Relaxed structures: Ag

In pure Ag, every Ag atom was replaced by Zn, Zr or Cd. Each began in the structure of Ag, and the atoms and the lattice relaxed within its symmetry.

Zn (P63/mmc), relaxed in PBE (VASP):
{"group": "P6_3/mmc", "cell": {"a": 2.638, "c": 5.085}, "sites": [["Zn", "2c", "1/3", "2/3", 0.25]]}

Zn (P63/mmc), relaxed in PBEsol (GPAW):
{"group": "P6_3/mmc", "cell": {"a": 2.588, "c": 4.919}, "sites": [["Zn", "2c", "1/3", "2/3", 0.25]]}

Zn (P63/mmc), relaxed in rSCAN (VASP):
{"group": "P6_3/mmc", "cell": {"a": 2.597, "c": 4.982}, "sites": [["Zn", "2c", "1/3", "2/3", 0.25]]}

Zr (P63/mmc), relaxed in rSCAN (VASP):
{"group": "P6_3/mmc", "cell": {"a": 3.241, "c": 5.143}, "sites": [["Zr", "2c", "1/3", "2/3", 0.25]]}

Cd (P63/mmc), relaxed in rSCAN (VASP):
{"group": "P6_3/mmc", "cell": {"a": 2.971, "c": 5.718}, "sites": [["Cd", "2c", "1/3", "2/3", 0.25]]}
